Relaxed structures: Bi5AsSe3Te3

In Bi5AsSe3Te3, every Bi atom was replaced by Y or Sb. Each began in the structure of Bi5AsSe3Te3, and the atoms and the lattice relaxed within its symmetry.

Bi5AsSe3Te3 (P3m1), relaxed in PBE+D3(BJ) (GPAW):
{"group": "P3m1", "cell": {"a": 4.242, "c": 22.933}, "sites": [["As", "1b", "1/3", "2/3", 0.295], ["Bi", "1a", 0, 0, 0.1302], ["Bi", "1a", 0, 0, 0.8763], ["Bi", "1b", "1/3", "2/3", 0.5222], ["Bi", "1c", "2/3", "1/3", 0.4443], ["Bi", "1c", "2/3", "1/3", 0.7143], ["Se", "1a", 0, 0, 0.3504], ["Se", "1b", "1/3", "2/3", 0.0633], ["Se", "1b", "1/3", "2/3", 0.794], ["Te", "1a", 0, 0, 0.6349], ["Te", "1c", "2/3", "1/3", 0.221], ["Te", "1c", "2/3", "1/3", 0.9542]]}

Y5AsSe3Te3 (P3m1), held on the lattice of Bi5AsSe3Te3, relaxed in PBE+D3(BJ) (GPAW):
{"group": "P3m1", "cell": {"a": 4.244, "c": 22.869}, "sites": [["As", "1b", "1/3", "2/3", 0.3097], ["Se", "1a", 0, 0, 0.3608], ["Se", "1b", "1/3", "2/3", 0.0819], ["Se", "1b", "1/3", "2/3", 0.7795], ["Te", "1a", 0, 0, 0.6293], ["Te", "1c", "2/3", "1/3", 0.229], ["Te", "1c", "2/3", "1/3", 0.9303], ["Y", "1a", 0, 0, 0.1381], ["Y", "1a", 0, 0, 0.8574], ["Y", "1b", "1/3", "2/3", 0.5484], ["Y", "1c", "2/3", "1/3", 0.4275], ["Y", "1c", "2/3", "1/3", 0.7083]]}
